Relaxed structures: Na2In2SiS6

In Na2In2SiS6, one S atom in 24 (site 1 of 6) was replaced by Se, Sb or I. All runs used one cell of 44 atoms, in which the atoms and the lattice relaxed.

Na2In2SiS6 (Cc), relaxed in r2SCAN+rVV10:
{"group": "Cc", "cell": {"a": 11.989, "b": 7.778, "c": 12.215, "beta": 108.52}, "sites": [["In", "4a", 0.0375, 0.4132, 0.3097], ["In", "4a", 0.3518, 0.0565, 0.0064], ["Na", "4a", 0.2146, 0.296, 0.6713], ["Na", "4a", 0.4967, 0.4269, 0.4947], ["S", "4a", 0.0176, 0.2775, 0.4827], ["S", "4a", 0.2153, 0.007, 0.3074], ["S", "4a", 0.217, 0.247, 0.0694], ["S", "4a", 0.2512, 0.4476, 0.333], ["S", "4a", 0.4137, 0.2046, 0.6243], ["S", "4a", 0.4783, 0.2238, 0.2988], ["Si", "4a", 0.2915, 0.2226, 0.2511]]}

Se substituting for S (site 1 of 6) in Na2In2SiS6 (Cc), 1 in 24, relaxed in HSE06:
44
Lattice="-0.0042 8.0016 0.0046 -12.0522 0.0063 0.0316 2.1982 -3.9952 11.7674" pbc="T T T"
In -7.783 0.397 0.121
In -1.776 4.406 0.085
S -3.679 5.801 0.847
S -9.681 1.806 0.871
S -1.498 2.385 1.455
S -7.526 6.38 1.505
Na -10.144 5.71 2.048
Na -4.104 1.682 2.051
Si -9.489 1.713 2.976
Si -3.482 5.704 2.953
S -1.427 5.718 3.515
S -7.446 1.713 3.568
In -0.722 3.305 3.599
In -6.764 -0.708 3.655
S -10.607 0.067 3.713
S -4.593 4.055 3.691
S -4.271 -0.497 3.812
S -10.281 3.53 3.805
S -7.666 -1.746 5.679
Se -1.608 2.197 5.72
Na -1.961 -0.68 5.785
Na -8.025 3.454 5.784
In -9.703 -0.392 6.004
In -3.73 3.624 6.006
S 0.476 -1.837 6.74
S -5.621 2.215 6.765
S -3.457 -2.362 7.39
S -9.415 1.622 7.387
Na -6.064 -1.669 7.96
Na 0.091 2.361 8.029
Si 0.638 -1.691 8.846
Si -5.41 2.313 8.869
S -9.371 -1.696 9.474
S -3.364 2.304 9.452
In -2.678 4.719 9.536
S -0.472 -0.028 9.552
In -8.681 0.72 9.554
S -6.519 3.961 9.609
S -6.195 0.505 9.727
S -0.184 4.531 9.733
S -3.555 -2.239 11.562
S -9.598 1.778 11.56
Na 2.146 -3.423 11.662
Na -3.906 0.568 11.678

Se substituting for S (site 1 of 6) in Na2In2SiS6 (Cc), 1 in 24, relaxed in PBEsol:
44
Lattice="-0.0038 7.9538 0.0069 -11.9138 0.0058 0.0486 2.1558 -3.9678 11.6159" pbc="T T T"
In -7.723 0.408 0.12
In -1.785 4.395 0.075
S -9.586 1.88 0.839
S -3.654 5.853 0.809
S -1.494 2.367 1.425
S -7.452 6.335 1.485
Na -4.07 1.654 2.05
Na -10.045 5.661 2.056
Si -9.376 1.732 2.947
Si -3.437 5.699 2.917
S -7.319 1.725 3.518
S -1.369 5.708 3.456
In -6.683 -0.699 3.623
S -10.529 0.082 3.645
In -0.712 3.29 3.561
S -4.58 4.044 3.615
S -4.201 -0.469 3.833
S -10.143 3.536 3.833
S -7.591 -1.755 5.627
Na -1.929 -0.675 5.732
Se -1.596 2.171 5.669
Na -7.917 3.435 5.74
In -9.63 -0.407 5.932
In -3.723 3.588 5.927
S 0.447 -1.912 6.624
S -5.581 2.116 6.655
S -3.447 -2.339 7.287
S -9.321 1.617 7.289
Na -6.025 -1.644 7.893
Na 0.084 2.377 7.954
Si 0.625 -1.702 8.731
Si -5.352 2.271 8.761
S -3.293 2.268 9.324
S -9.233 -1.705 9.354
S -0.517 -0.031 9.392
In -2.657 4.688 9.424
In -8.586 0.713 9.451
S -6.497 3.921 9.464
S -6.111 0.477 9.678
S -0.175 4.491 9.684
S -3.536 -2.205 11.431
S -9.51 1.792 11.435
Na 2.124 -3.4 11.534
Na -3.859 0.565 11.561

Se substituting for S (site 1 of 6) in Na2In2SiS6 (Cc), 1 in 24, relaxed in r2SCAN:
44
Lattice="-0.0041 7.9469 0.0066 -12.025 0.0062 0.0465 2.1785 -3.9648 11.7124" pbc="T T T"
In -7.782 0.405 0.123
In -1.788 4.389 0.081
S -3.678 5.821 0.835
S -9.666 1.85 0.862
S -1.506 2.361 1.449
S -7.521 6.325 1.507
Na -4.108 1.679 2.056
Na -10.138 5.682 2.062
Si -3.472 5.7 2.942
Si -9.466 1.735 2.969
S -7.417 1.725 3.548
S -1.413 5.705 3.493
In -0.716 3.286 3.59
In -6.745 -0.701 3.652
S -10.601 0.085 3.688
S -4.6 4.046 3.66
S -4.254 -0.459 3.833
S -10.25 3.541 3.833
S -7.653 -1.745 5.672
Se -1.603 2.177 5.71
Na -1.958 -0.675 5.769
Na -7.998 3.423 5.773
In -9.705 -0.402 5.984
In -3.742 3.589 5.979
S 0.457 -1.878 6.696
S -5.618 2.141 6.728
S -3.47 -2.333 7.358
S -9.406 1.621 7.361
Na -6.076 -1.668 7.944
Na 0.081 2.346 8.002
Si 0.628 -1.707 8.803
Si -5.403 2.264 8.834
S -9.348 -1.705 9.431
S -3.353 2.266 9.408
S -0.497 -0.039 9.488
In -8.663 0.715 9.527
In -2.676 4.687 9.503
S -6.532 3.913 9.555
S -6.18 0.467 9.725
S -0.185 4.473 9.727
S -3.559 -2.211 11.524
S -9.587 1.78 11.528
Na 2.133 -3.39 11.616
Na -3.903 0.571 11.644

Sb substituting for S (site 1 of 6) in Na2In2SiS6 (Cc), 1 in 24, spin-polarized, relaxed in HSE06:
44
Lattice="-0.0451 8.1059 -0.0347 -12.0054 0.068 0.0597 2.1824 -4.1167 11.8692" pbc="T T T"
In -1.811 4.448 0.038
In -7.728 0.413 0.16
S -3.708 5.848 0.81
S -9.637 1.807 0.899
S -1.521 2.432 1.383
S -7.516 6.51 1.514
Na -10.172 5.898 2.028
Na -4.142 1.814 2.095
Si -3.483 5.8 2.921
Si -9.43 1.773 3.002
S -1.41 5.783 3.423
In -0.715 3.337 3.532
S -7.393 1.742 3.618
In -6.69 -0.682 3.702
S -10.198 3.64 3.733
S -4.641 4.21 3.713
S -4.183 -0.467 3.801
S -10.57 0.147 3.774
S -7.618 -1.723 5.718
Sb -1.598 2.103 5.819
Na -8.117 3.557 5.796
Na -1.862 -1.022 5.878
In -9.654 -0.369 6.043
In -3.813 3.736 6.066
S 0.57 -1.986 6.804
S -5.738 2.35 6.83
S -3.547 -2.352 7.528
S -9.407 1.626 7.458
Na -6.172 -1.772 8.115
Na 0.193 2.224 8.443
Si 0.649 -1.786 8.912
Si -5.454 2.365 8.923
S -3.409 2.367 9.512
S -9.33 -1.689 9.614
S -0.531 -0.162 9.608
In -8.653 0.731 9.627
In -2.745 4.789 9.588
S -6.579 3.967 9.735
S -6.181 0.519 9.762
S -0.244 4.559 9.763
S -9.644 1.818 11.586
Na 2.113 -3.527 11.748
S -3.559 -2.289 11.672
Na -3.967 0.548 11.743

Sb substituting for S (site 1 of 6) in Na2In2SiS6 (Cc), 1 in 24, spin-polarized, relaxed in PBEsol:
44
Lattice="-0.0456 8.0827 -0.0391 -11.8067 0.0698 0.0904 2.1159 -4.1126 11.7256" pbc="T T T"
In -1.811 4.435 0.022
In -7.618 0.41 0.173
S -3.659 5.918 0.768
S -9.484 1.881 0.875
S -1.523 2.417 1.353
S -7.4 6.482 1.511
Na -10.043 5.873 2.042
Na -4.113 1.826 2.131
Si -3.406 5.818 2.879
Si -9.264 1.793 2.982
S -1.324 5.771 3.363
In -0.712 3.312 3.505
S -7.219 1.75 3.595
S -4.618 4.245 3.65
In -6.559 -0.679 3.691
S -10.447 0.167 3.713
S -4.059 -0.427 3.822
S -10.007 3.656 3.751
S -7.503 -1.738 5.681
Na -1.852 -1.034 5.816
Sb -1.601 2.055 5.762
Na -7.995 3.557 5.774
In -9.54 -0.384 5.976
In -3.777 3.725 5.99
S 0.542 -2.073 6.689
S -5.671 2.267 6.72
S -3.55 -2.333 7.446
S -9.296 1.627 7.364
Na -6.155 -1.797 8.094
Na 0.142 2.209 8.389
Si 0.628 -1.808 8.796
Si -5.367 2.322 8.815
S -3.314 2.346 9.4
S -9.145 -1.688 9.526
S -0.604 -0.196 9.454
In -8.52 0.739 9.525
In -2.715 4.78 9.479
S -6.546 3.906 9.613
S -6.061 0.48 9.696
S -0.232 4.527 9.702
S -9.529 1.834 11.462
Na 2.058 -3.528 11.628
S -3.532 -2.27 11.557
Na -3.92 0.531 11.639

Sb substituting for S (site 1 of 6) in Na2In2SiS6 (Cc), 1 in 24, spin-polarized, relaxed in r2SCAN:
44
Lattice="-0.0476 8.0706 -0.0356 -11.943 0.0719 0.0803 2.1518 -4.1011 11.8192" pbc="T T T"
In -1.82 4.43 0.034
In -7.697 0.413 0.169
S -3.695 5.879 0.796
S -9.588 1.852 0.891
S -1.532 2.409 1.378
S -7.489 6.47 1.525
Na -10.152 5.888 2.046
Na -4.155 1.834 2.123
Si -3.456 5.812 2.907
Si -9.374 1.798 2.996
S -1.38 5.774 3.4
In -0.711 3.317 3.526
S -7.333 1.754 3.606
In -6.644 -0.679 3.71
S -10.531 0.168 3.749
S -4.642 4.23 3.69
S -4.136 -0.425 3.82
S -10.132 3.658 3.753
S -7.581 -1.725 5.721
Sb -1.586 2.093 5.82
Na -8.071 3.537 5.791
Na -1.882 -1.012 5.852
In -9.631 -0.377 6.025
In -3.808 3.724 6.041
S 0.538 -2.023 6.757
S -5.712 2.288 6.796
S -9.382 1.632 7.43
S -3.567 -2.322 7.51
Na -6.199 -1.802 8.129
Na 0.167 2.193 8.43
Si 0.632 -1.807 8.866
Si -5.429 2.319 8.892
S -3.386 2.344 9.488
S -9.279 -1.691 9.576
S -0.571 -0.191 9.552
In -8.612 0.737 9.6
In -2.74 4.776 9.558
S -6.587 3.909 9.696
S -0.245 4.51 9.748
S -6.145 0.476 9.751
S -3.556 -2.267 11.644
S -9.615 1.823 11.554
Na 2.088 -3.51 11.698
Na -3.964 0.546 11.715

I substituting for S (site 1 of 6) in Na2In2SiS6 (Cc), 1 in 24, spin-polarized, relaxed in HSE06:
44
Lattice="-0.0452 8.0421 0.0527 -12.1414 0.0681 0.0748 2.1934 -3.957 11.8993" pbc="T T T"
In -7.825 0.42 0.163
S -9.708 1.829 0.935
S -3.784 5.755 0.902
S -1.563 2.376 1.281
S -7.657 6.452 1.618
Na -4.105 1.636 2.022
Na -10.35 5.904 2.094
Si -9.47 1.82 3.043
Si -3.474 5.721 3
In -0.668 3.216 3.514
S -1.424 5.758 3.49
S -7.419 1.754 3.625
In -6.806 -0.679 3.709
S -4.284 -0.548 3.823
S -10.624 0.196 3.817
S -10.208 3.668 3.789
S -4.526 4.025 3.786
S -7.691 -1.67 5.778
Na -1.911 -0.868 5.765
Na -8.169 3.563 5.816
In -9.746 -0.321 6.1
In -4.037 3.842 6.194
I -1.773 2.151 6.364
S 0.518 -1.826 6.822
S -5.807 2.356 6.991
S -3.552 -2.242 7.521
S -9.443 1.686 7.496
Na -6.188 -1.549 8.139
Na 0.384 2.506 8.478
Si 0.595 -1.601 8.93
Si -5.572 2.459 9.107
S -9.506 -1.58 9.622
S -0.524 0.078 9.574
In -8.802 0.82 9.716
S -3.553 2.45 9.747
In -2.803 4.839 9.716
S -6.683 4.1 9.845
S -6.327 0.622 9.928
S -0.311 4.699 9.9
S -9.817 1.946 11.639
S -3.626 -2.15 11.698
Na -9.966 -3.273 11.838
In 0.313 0.459 11.917
Na -4.084 0.642 11.939

I substituting for S (site 1 of 6) in Na2In2SiS6 (Cc), 1 in 24, spin-polarized, relaxed in PBEsol:
44
Lattice="-0.0467 7.995 0.0766 -11.9836 0.0709 0.0867 2.1533 -3.8977 11.7207" pbc="T T T"
Na -6.197 4.567 0.118
In -7.769 0.421 0.152
S -9.61 1.907 0.892
S -3.751 5.817 0.864
S -1.579 2.363 1.296
S -7.611 6.404 1.622
Na -4.101 1.614 2.014
Na -10.299 5.88 2.095
Si -9.353 1.85 3.004
Si -3.413 5.727 2.962
S -1.354 5.756 3.445
In -0.662 3.213 3.513
S -7.289 1.775 3.564
In -6.722 -0.664 3.665
S -10.543 0.227 3.749
S -4.492 4.018 3.702
S -4.203 -0.515 3.822
S -10.063 3.693 3.803
S -7.592 -1.674 5.723
Na -1.866 -0.792 5.673
Na -8.017 3.549 5.759
In -9.651 -0.334 6.016
In -3.998 3.839 6.107
I -1.673 2.218 6.303
S 0.486 -1.893 6.697
S -5.713 2.268 6.869
S -3.516 -2.185 7.386
S -9.31 1.689 7.372
Na -6.12 -1.507 8.056
Na 0.461 2.552 8.478
Si 0.575 -1.585 8.801
Si -5.489 2.434 8.989
S -0.577 0.104 9.379
S -9.356 -1.568 9.492
In -8.676 0.828 9.591
S -3.462 2.438 9.623
In -2.78 4.837 9.596
S -6.649 4.074 9.679
S -6.218 0.608 9.865
S -0.308 4.701 9.88
S -3.617 -2.083 11.53
S -9.739 2 11.454
Na 2.125 -3.285 11.636
In 0.25 0.485 11.727

I substituting for S (site 1 of 6) in Na2In2SiS6 (Cc), 1 in 24, spin-polarized, relaxed in r2SCAN:
44
Lattice="-0.0466 7.9894 0.069 -12.0898 0.07 0.0908 2.169 -3.9071 11.8465" pbc="T T T"
Na -6.26 4.573 0.087
In -7.816 0.422 0.166
S -9.685 1.869 0.929
S -3.777 5.782 0.898
S -1.584 2.355 1.279
S -7.656 6.398 1.644
Na -4.126 1.656 2.042
Na -10.367 5.89 2.116
Si -9.438 1.844 3.04
Si -3.45 5.719 2.996
In -0.672 3.178 3.519
S -1.396 5.73 3.48
S -7.38 1.77 3.608
In -6.774 -0.669 3.707
S -4.248 -0.506 3.836
S -10.6 0.214 3.803
S -10.17 3.684 3.814
S -4.524 4.024 3.767
Na -1.9 -0.821 5.724
S -7.65 -1.668 5.777
Na -8.109 3.533 5.802
In -9.722 -0.333 6.086
In -4.028 3.836 6.179
I -1.729 2.174 6.386
S 0.491 -1.857 6.784
S -5.77 2.301 6.969
S -3.547 -2.185 7.486
S -9.399 1.688 7.465
Na -6.182 -1.538 8.134
Na 0.423 2.518 8.493
Si 0.578 -1.598 8.892
Si -5.549 2.428 9.089
S -0.554 0.088 9.51
S -9.464 -1.574 9.585
In -8.761 0.827 9.692
S -3.534 2.437 9.741
In -2.802 4.833 9.699
S -6.689 4.066 9.805
S -6.294 0.597 9.935
S -0.318 4.668 9.921
S -9.798 1.975 11.593
Na 2.141 -3.291 11.721
S -3.634 -2.098 11.661
In 0.272 0.488 11.86

I substituting for S (site 1 of 6) in Na2In2SiS6 (Cc), 1 in 24, spin-polarized, relaxed in r2SCAN+rVV10:
44
Lattice="-0.0452 7.8294 0.0877 -12.0681 0.0667 0.1043 2.1506 -3.7996 11.727" pbc="T T T"
In -7.838 0.445 0.163
Na -6.216 4.494 0.157
S -9.686 1.921 0.928
S -3.77 5.785 0.889
S -1.613 2.322 1.261
S -7.659 6.263 1.657
Na -4.116 1.58 1.994
Na -10.343 5.725 2.095
Si -9.439 1.84 3.039
Si -3.444 5.647 2.984
In -0.7 3.092 3.508
S -1.388 5.642 3.453
S -7.372 1.784 3.573
In -6.759 -0.645 3.686
S -4.534 3.94 3.701
S -10.591 0.181 3.755
S -4.243 -0.453 3.866
S -10.194 3.639 3.878
S -7.622 -1.658 5.747
Na -1.857 -0.788 5.676
Na -8.068 3.446 5.782
In -9.727 -0.382 6.035
In -4.061 3.764 6.115
I -1.736 2.162 6.367
S 0.478 -1.916 6.721
S -5.76 2.181 6.906
S -3.555 -2.098 7.393
S -9.372 1.644 7.391
Na -6.148 -1.436 8.044
Na 0.492 2.61 8.341
Si 0.558 -1.572 8.823
Si -5.549 2.36 9.025
S -0.544 0.157 9.364
S -9.457 -1.582 9.503
In -8.753 0.807 9.627
In -2.82 4.754 9.619
S -3.531 2.363 9.657
S -6.692 4.016 9.694
S -6.299 0.563 9.926
S -0.355 4.58 9.926
S -9.779 1.983 11.506
S -3.651 -2.01 11.554
Na 2.135 -3.188 11.666
In 0.229 0.563 11.727
